Relaxed structures: WCrB2

Films of WCrB2 with (100) faces were cut to different thicknesses. Each has the bulk's composition, and bare surfaces. The in-plane lattice was held at the bulk's, and all atoms relaxed.

WCrB2 (I41md), relaxed in PBEsol:
{"group": "I4_1md", "cell": {"a": 3.016, "c": 16.288}, "sites": [["B", "4a", 0, 0, 0.1426], ["B", "4a", 0, 0, 0.4547], ["Cr", "4a", 0, 0, 0.6054], ["W", "4a", 0, 0, 0]]}

The (100) surface of WCrB2 (I41md), 4.5 Å film, spin-polarized, relaxed in PBEsol:
24
Lattice="16.2876 0 0 0 3.0161 0 0 0 16.0161" pbc="T T F"
B 3.274 0 6.538
B 14.53 0 6.514
B 10.516 1.508 6.546
B 15.414 1.508 6.533
W 12.216 0 6.58
W 8.174 1.508 6.555
Cr 5.849 0 6.661
Cr 1.736 1.508 6.653
B 2.296 0 8.008
B 7.509 0 8.008
Cr 9.866 0 8.008
W 16.242 0 8.008
W 4.117 1.508 8.008
B 6.439 1.508 8.008
B 11.501 1.508 8.008
Cr 13.861 1.508 8.008
Cr 5.849 0 9.355
W 12.216 0 9.436
Cr 1.736 1.508 9.363
B 3.274 0 9.478
B 14.53 0 9.502
W 8.174 1.508 9.462
B 10.516 1.508 9.47
B 15.414 1.508 9.483

The (100) surface of WCrB2 (I41md), 6.0 Å film, relaxed in PBEsol:
32
Lattice="16.2876 0 0 0 3.0161 0 0 0 17.5242" pbc="T T F"
B 3.232 0 6.335
B 14.427 0 6.515
Cr 1.76 1.508 6.536
B 15.288 1.508 6.466
Cr 5.941 0 6.67
W 12.156 0 6.731
W 8.245 1.508 6.65
B 10.486 1.508 6.734
W 16.268 0 7.843
W 4.123 1.508 7.78
B 2.326 0 7.859
B 6.471 1.508 8.009
B 7.521 0 8.078
Cr 13.891 1.508 8.096
Cr 9.852 0 8.219
B 11.512 1.508 8.194
B 3.369 0 9.33
Cr 1.708 1.508 9.305
Cr 5.747 0 9.428
B 15.665 1.508 9.446
B 14.615 0 9.515
W 12.267 0 9.745
W 8.124 1.508 9.681
B 10.469 1.508 9.665
B 2.343 0 10.79
W 4.012 1.508 10.793
W 0.101 0 10.874
Cr 14.085 1.508 10.854
Cr 9.904 0 10.989
B 6.284 1.508 11.009
B 7.144 0 11.058
B 11.376 1.508 11.19

The (100) surface of WCrB2 (I41md), 7.5 Å film, spin-polarized, relaxed in PBEsol:
40
Lattice="16.2876 0 0 0 3.0161 0 0 0 19.0323" pbc="T T F"
B 3.252 0 6.533
B 14.517 0 6.5
W 8.208 1.508 6.544
B 15.393 1.508 6.501
Cr 5.802 0 6.637
W 12.214 0 6.585
B 10.474 1.508 6.555
Cr 1.748 1.508 6.671
W 16.248 0 7.945
B 2.305 0 8.043
B 7.489 0 7.962
W 4.105 1.508 7.977
B 6.433 1.508 7.978
B 11.501 1.508 7.996
Cr 9.844 0 8.083
Cr 13.899 1.508 8.069
B 3.341 0 9.516
Cr 5.836 0 9.516
W 12.223 0 9.516
B 14.556 0 9.516
Cr 1.698 1.508 9.516
W 8.177 1.508 9.516
B 10.494 1.508 9.516
B 15.561 1.508 9.516
Cr 9.844 0 10.949
B 2.305 0 10.989
B 11.501 1.508 11.036
Cr 13.899 1.508 10.964
B 7.489 0 11.07
W 16.248 0 11.088
W 4.105 1.508 11.055
B 6.433 1.508 11.055
Cr 5.802 0 12.396
W 12.214 0 12.447
Cr 1.748 1.508 12.362
B 3.252 0 12.499
B 14.517 0 12.533
W 8.208 1.508 12.488
B 10.474 1.508 12.477
B 15.393 1.508 12.532
